Computed properties of Co2Ag3Ir3 (Amm2)

This crystal was modelled from Co2Ag3Cu3 (Amm2; itself made from Cu by substitution) by replacing Cu by Ir.

Our DFT code relaxed the cell in PBEsol, with our DFT code's soft PAW datasets, plane waves to 420 eV, Gaussian smearing of 0.1 eV. That geometry also served for the hybrid HSE06 (our DFT code). A copy was also relaxed with the machine-learned potential MACE-MPA-0.

Computing times, on virtual CPUs of a shared AMD EPYC server
Method | k-points | One run
PBEsol (our DFT code) | 14×7×7 | 3.7 min on 1 CPU
r2SCAN (VASP) | 14×7×7 | not given
SCAN+rVV10 (VASP) | 14×7×7 | not given
HSE06 (our DFT code) | 11×6×6 | 3.2 min on 16 CPUs
HSE03 (our DFT code) | 11×6×6 | 1.9 min on 16 CPUs
MACE-MPA-0 | n/a | under 1 s on 1 CPU
PBEsol+DMFT (w2dynamics) | 12×6×6 | not given
One run is the wall time to compute the 8-atom cell from scratch, at fixed geometry with those k-points, plus any analysis of its bands, orbitals and charges, which differs between methods. DMFT's k-points and times are for primitive cells, which can have fewer atoms, and one run covers its bands and all the iterations of its loop.

HSE06 tends to make a metal's bands too wide and its moments too large, so a GGA is often nearer to measurement. The density of states is a broadened average over interpolated bands, and can be 20% or more from the value at the Fermi level itself. Bulk Co2Ag3Ir3 was computed with parallel spins. At its relaxed geometry under PBEsol, the lower of two antiparallel starts ends within 15 meV per magnetic atom, so the true order is left open.

Property | PBEsol | HSE06 | MACE-MPA-0
Formation energy (eV/atom) | 0.347 | n/a | 0.329
Spin moment per atom (μB) | 0.46 | 0.94 | n/a
Volume per atom (Å³) | 14.07 | n/a | 14.86
Bulk modulus (GPa) | n/a | n/a | 164
Density of states at E_F (states/eV per atom) | 1.20 | 0.38 | n/a

It has no band gap in PBEsol, and the states at the Fermi level are mainly Ir d and Co d. It has none in HSE06 or HSE03 either. Local-orbital PBEsol in the program CP2K has no result, as it didn't converge within the allowed steps. Dynamical mean-field theory (PBEsol+DMFT in w2dynamics; U = 7.3 eV and J = 0.88 eV on Co d) describes the paramagnet at 600 K. Such results depend on U and J. The paramagnet is a Fermi liquid. It has a mass enhancement of 1.6 and unscreened d moments of up to 0.8 μB.

At 0 K, MACE-MPA-0 finds no imaginary vibration in a supercell of 32 atoms. In PBEsol it is unstable against its elements.

{"space_group": "Amm2 (No. 38)", "abc_angstrom": [2.683, 11.127, 7.542], "angles": [90, 90, 90], "sites": [["Co", "4e", 0.5, 0.1452, 0.492], ["Ir", "4d", 0, 0.2467, 0.2493], ["Ir", "2a", 0, 0, 0.3034], ["Ag", "4e", 0.5, 0.1176, 0.0005], ["Ag", "2a", 0, 0, 0.7131]]}